Relaxed structures: Fe2PBi

Hydrostatic pressure was applied to Fe2PBi. The atoms and the lattice relaxed at each pressure.

Fe2PBi (P-6m2), spin-polarized, unstable to distortion according to a learned potential, relaxed in PBE (GPAW) (doubtful):
{"group": "P-6m2", "cell": {"a": 3.309, "c": 6.651}, "sites": [["Bi", "1d", "1/3", "2/3", 0.5], ["Fe", "2i", "2/3", "1/3", 0.1889], ["P", "1a", 0, 0, 0]]}

Fe2PBi (P-6m2), at 2.5 GPa, spin-polarized, relaxed in PBE (GPAW) (doubtful):
{"group": "P-6m2", "cell": {"a": 3.28, "c": 6.596}, "sites": [["Bi", "1d", "1/3", "2/3", 0.5], ["Fe", "2i", "2/3", "1/3", 0.1914], ["P", "1a", 0, 0, 0]]}

Fe2PBi (P-6m2), at 5 GPa, spin-polarized, relaxed in PBE (GPAW) (doubtful):
{"group": "P-6m2", "cell": {"a": 3.258, "c": 6.558}, "sites": [["Bi", "1d", "1/3", "2/3", 0.5], ["Fe", "2i", "2/3", "1/3", 0.1925], ["P", "1a", 0, 0, 0]]}

Fe2PBi (P-6m2), at 7.5 GPa, spin-polarized, relaxed in PBE (GPAW) (doubtful):
{"group": "P-6m2", "cell": {"a": 3.238, "c": 6.528}, "sites": [["Bi", "1d", "1/3", "2/3", 0.5], ["Fe", "2i", "2/3", "1/3", 0.1933], ["P", "1a", 0, 0, 0]]}
